In4AlSbPAs5 (Cm)

In4AlSbPAs5 was modelled from In4Ga2PAs5 (Cm; itself made from In2GaAs3 by substitution) by replacing 50% of the Ga by Al in an ordered pattern, then replacing Ga by Sb.

Method
Structure relaxed by PBEsol in the program VASP. Also run on that structure: the hybrid HSE06@PBE (GPAW). Relaxed separately: the machine-learned potential PET-MAD-S 1.6.

Computing times, on virtual CPUs of a shared server
Method | k-points | One run
PBEsol (VASP) | 7×4×7 | not given
revTPSS (VASP) | 7×4×7 | not given
HSE06@PBE (GPAW) | 4×2×4 | 21 min on 4 CPUs
PET-MAD-S 1.6 | n/a | under 1 s on 1 CPU
One run is the wall time to compute the 12-atom cell from scratch, at fixed geometry with those k-points, plus any analysis of its bands, orbitals and charges, which differs between methods.

The HSE06@PBE k-mesh misses a band edge, which was reached by a step of 0.17 eV along the PBEsol bands. The formation energy's elemental references include orthorhombic P.

Structure
The crystal is monoclinic (Cm). Its primitive cell in POSCAR format:
In4AlSbPAs5
1.0
0 4.2167 0
-2.309 0 8.2491
9.5528 -2.1084 -0.3152
P Al Sb As In
1 1 1 5 4
Direct
0.9047 0.733 0.8095
0.9928 0.9885 0.9855
0.0084 0.5191 0.0168
0.2437 0.8893 0.4874
0.9276 0.2037 0.8552
0.5678 0.0155 0.1356
0.2576 0.3779 0.5152
0.5958 0.5109 0.1917
0.6592 0.8334 0.3183
0.329 0.6986 0.658
0.6727 0.2979 0.3454
0.3407 0.182 0.6815

Al has 3 As at 2.52 and 1 P at 2.32 Å; Sb has 3 As at 2.68 to 2.70 Å.

Stability
At 0 K, PET-MAD-S 1.6 finds almost no stiffness against one strain.

Properties
Method | Band gap (eV) | Formation energy (eV/atom) | Volume per atom (Å³)
PBEsol | 0.05 | −0.102 | 27.43
HSE06@PBE | 0.42 | n/a | n/a
PET-MAD-S 1.6 | n/a | −0.257 | 27.82

The tight-binding model GFN1-xTB has no result, as it failed a test of convergence.